Crystal record: Fe3Co2Ni (P4mm)

The starting structure is that of Fe (Fm-3m), with 1/6 of the Fe replaced by Ni and 1/3 of the Fe replaced by Co in one ordered arrangement.

Method
Our DFT code relaxed the cell in PBEsol, with our DFT code's soft PAW datasets, plane waves to 420 eV, Gaussian smearing of 0.1 eV. That geometry also served for the hybrid HSE06 (our DFT code). A copy was also relaxed with the machine-learned potential PET-OMat-S.

Computing times, on virtual CPUs of a shared AMD EPYC server
Method | k-points | One run
PBEsol (our DFT code) | 16×16×4 | 95 s on 1 CPU
r2SCAN (VASP) | 16×16×4 | not given
HSE06 (our DFT code) | 15×15×4 | 88 s on 16 CPUs
HISS (our DFT code) | 15×15×4 | 88 s on 16 CPUs
PET-OMat-S | n/a | under 1 s on 1 CPU
PBEsol+DMFT (w2dynamics) | 14×14×4 | not given
One run is the wall time to compute the 6-atom cell from scratch, at fixed geometry with those k-points, plus any analysis of its bands, orbitals and charges, which differs between methods. DMFT's k-points and times are for primitive cells, which can have fewer atoms, and one run covers its bands and all the iterations of its loop.

HSE06 tends to make a metal's bands too wide and its moments too large, so a GGA is often nearer to measurement. The density of states is a broadened average over interpolated bands, and can be 20% or more from the value at the Fermi level itself. Bulk Fe3Co2Ni was computed with parallel spins. At its relaxed geometry under PBEsol, the lower of two antiparallel starts ends within 15 meV per magnetic atom, so the true order is left open.

Properties
Property | Method and value
Formation energy (eV/atom) | PBEsol gives 0.052, PET-OMat-S gives 0.033
Spin moment per atom (μB) | PBEsol gives 1.78, HSE06 gives 2.18
Volume per atom (Å³) | PBEsol gives 10.75, PET-OMat-S gives 11.26
Bulk modulus (GPa) | PBEsol gives 165
Density of states at E_F (states/eV per atom) | PBEsol gives 1.31, HSE06 gives 0.48
Shear modulus (GPa) | PBEsol gives 53

It has no band gap in PBEsol, and the states at the Fermi level are mainly Fe d and Co d. It has none in HSE06 or HISS either. Dynamical mean-field theory (PBEsol+DMFT in w2dynamics; U = 7.3 eV and J = 0.88 eV on Co d; U = 6.6 eV and J = 0.82 eV on Fe d; U = 8.5 eV and J = 0.93 eV on Ni d) describes the paramagnet at 600 K. Such results depend on U and J. The paramagnet is a metal whose quasiparticles are damped, so its mass enhancement is rough. It has a mass enhancement of 2.9 and unscreened d moments of up to 1.8 μB.

Stability
At 0 K, PBEsol finds no imaginary vibration at the zone centre, though PET-OMat-S finds almost no stiffness against one strain. In PBEsol it is unstable against its elements.

Structure
The crystal is tetragonal (P4mm). Its primitive cell in POSCAR format:
Fe3Co2Ni
1.0
2.447 0 0
0 2.447 0
0 0 10.7692
Fe Co Ni
3 2 1
Direct
0 0 0.9982
0.5 0.5 0.1729
0.5 0.5 0.499
0 0 0.3355
0.5 0.5 0.8272
0 0 0.6671